Relaxed structures: Ga2AlInO6

One point defect at a time was put into Ga2AlInO6: Al-on-In antisite; Ga vacancy (site 2 of 2). The perfect cell has 40 atoms. Its lattice was held, and the atoms relaxed.

A neutral Al-on-In antisite in Ga2AlInO6 (R3), 40-atom cell, relaxed in PBEsol (VASP):
{"group": "R3", "cell": {"a": 10.177, "c": 13.478}, "sites": [["Al", "3a", 0, 0, 0.1484], ["Al", "3a", 0, 0, 0.8509], ["Al", "9b", 0.1686, 0.8286, 0.4819], ["Ga", "3a", 0, 0, 0.36], ["Ga", "3a", 0, 0, 0.6459], ["Ga", "9b", 0.0009, 0.4978, 0.3594], ["Ga", "9b", 0.0088, 0.5064, 0.6444], ["In", "9b", 0.0007, 0.499, 0.863], ["O", "9b", 0.0007, 0.1798, 0.4146], ["O", "9b", 0.0108, 0.6715, 0.0783], ["O", "9b", 0.0121, 0.1699, 0.0814], ["O", "9b", 0.0341, 0.3495, 0.584], ["O", "9b", 0.0342, 0.8471, 0.5828], ["O", "9b", 0.154, 0.1334, 0.2489], ["O", "9b", 0.1541, 0.0065, 0.7509], ["O", "9b", 0.1687, 0.6792, 0.5753]]}
